Relaxed structures: BaAu2

One point defect at a time was put into BaAu2: Au vacancy; Ba vacancy. The perfect cell has 36 atoms. Its lattice was held, and the atoms relaxed.

A neutral Au vacancy in BaAu2 (P6/mmm), 36-atom cell, relaxed in r2SCAN (VASP):
{"group": "P-6m2", "cell": {"a": 9.669, "c": 12.627}, "sites": [["Au", "1c", "1/3", "2/3", 0], ["Au", "2g", 0, 0, 0.3342], ["Au", "2h", "1/3", "2/3", 0.3311], ["Au", "3j", 0.0005, 0.5002, 0], ["Au", "3j", 0.3216, 0.1608, 0], ["Au", "6n", 0.3337, 0.1668, 0.3334], ["Au", "6n", 0.5001, 0.0001, 0.332], ["Ba", "1f", "2/3", "1/3", 0.5], ["Ba", "2i", "2/3", "1/3", 0.1649], ["Ba", "3k", 0.1677, 0.3355, 0.5], ["Ba", "6n", 0.166, 0.332, 0.1652]]}

A neutral Au vacancy in BaAu2 (P6/mmm), 36-atom cell, relaxed in PBEsol (VASP):
{"group": "P-6m2", "cell": {"a": 9.544, "c": 12.396}, "sites": [["Au", "1c", "1/3", "2/3", 0], ["Au", "2g", 0, 0, 0.3369], ["Au", "2h", "1/3", "2/3", 0.3294], ["Au", "3j", 0.0012, 0.5006, 0], ["Au", "3j", 0.3242, 0.1621, 0], ["Au", "6n", 0.3335, 0.1668, 0.3342], ["Au", "6n", 0.5001, 0.0002, 0.3308], ["Ba", "1f", "2/3", "1/3", 0.5], ["Ba", "2i", "2/3", "1/3", 0.1644], ["Ba", "3k", 0.1685, 0.3371, 0.5], ["Ba", "6n", 0.1655, 0.331, 0.1649]]}

A neutral Ba vacancy in BaAu2 (P6/mmm), 36-atom cell, relaxed in r2SCAN (VASP):
{"group": "P6/mmm", "cell": {"a": 9.669, "c": 12.627}, "sites": [["Au", "2d", "1/3", "2/3", 0.5], ["Au", "4h", "1/3", "2/3", 0.1642], ["Au", "6m", 0.1665, 0.333, 0.5], ["Au", "12o", 0.1665, 0.333, 0.1681], ["Ba", "2e", 0, 0, 0.3271], ["Ba", "3f", 0, 0.5, 0], ["Ba", "6i", 0, 0.5, 0.3323]]}

A neutral Ba vacancy in BaAu2 (P6/mmm), 36-atom cell, relaxed in PBEsol (VASP):
{"group": "P6/mmm", "cell": {"a": 9.544, "c": 12.396}, "sites": [["Au", "2d", "1/3", "2/3", 0.5], ["Au", "4h", "1/3", "2/3", 0.1643], ["Au", "6m", 0.1665, 0.3331, 0.5], ["Au", "12o", 0.1665, 0.3329, 0.1679], ["Ba", "2e", 0, 0, 0.3273], ["Ba", "3f", 0, 0.5, 0], ["Ba", "6i", 0, 0.5, 0.3321]]}
